Crystal record: Hg3ZnSeS2Te (Cm)

This crystal was built from Cd3ZnS3Te (R3m; itself made from Cd3ZnS4 by substitution) by replacing Cd by Hg, then replacing 33.3% of the S by Se in an ordered pattern.

Method
r2SCAN: meta-GGA DFT (our DFT code), gave the structure
HSE06: hybrid DFT (our DFT code), relaxed for itself
PBEsol: plane-wave DFT (our DFT code), relaxed for itself

Computing times, on virtual CPUs of a shared AMD EPYC server
Method | k-points | One run
r2SCAN (our DFT code) | 5×5×5 | 1.9 min on 1 CPU
PBEsol (our DFT code) | 5×5×5 | 84 s on 1 CPU
r2SCAN+D3(BJ)-ATM (our DFT code) | 5×5×5 | 67 s on 1 CPU
TPSSh (VASP) | 3×3×3 | not given
HSE06 (our DFT code) | 3×3×3 | 2 min on 1 CPU
One run is the wall time to compute the 8-atom cell from scratch, at fixed geometry with those k-points, plus any analysis of its bands, orbitals and charges, which differs between methods. Semilocal runs correct the energies, forces and stresses of HSE06 (our DFT code) for a coarse k-mesh, and a single run's time leaves them out.

Spin-orbit coupling is left out of the properties listed below, though the crystal holds Hg and Te. The formation energy's elemental references include the S8 molecule. The HSE06 k-mesh is coarse, which can put its gap about 0.1 eV off.

Properties
Property | Method and value
Band gap (eV) | r2SCAN gives 0.10, HSE06 gives 0.52, PBEsol gives 0.00
Formation energy (eV/atom) | r2SCAN gives −0.350, HSE06 gives −0.386, PBEsol gives −0.280
Volume per atom (Å³) | r2SCAN gives 27.31, HSE06 gives 27.38, PBEsol gives 26.63
Harmonic-mean electron mass (m_e) | HSE06 gives 0.055
Harmonic-mean hole mass (m_e) | HSE06 gives 0.16

The r2SCAN gap is so narrow that the bands may be crossed or inverted.

Stability
At 0 K, r2SCAN finds a vibration that is very soft or unstable, though PBEsol in the program VASP finds no imaginary vibration at the zone centre.

Structure
The crystal is monoclinic (Cm). Its primitive cell in extended XYZ format, in Å:
8
Lattice="4.2396 2.438 3.5288 -4.2233 2.4383 3.5089 0.0084 -4.8906 3.5288" pbc="T T T"
Se -2.234 1.29 4.334
S 2.227 1.275 4.369
S 0.009 -2.566 4.369
Zn -0.098 0.057 0.256
Hg -2.102 1.213 6.945
Hg 0.071 -2.493 6.913
Hg 2.195 1.185 6.913
Te 0.03 -0.017 8.165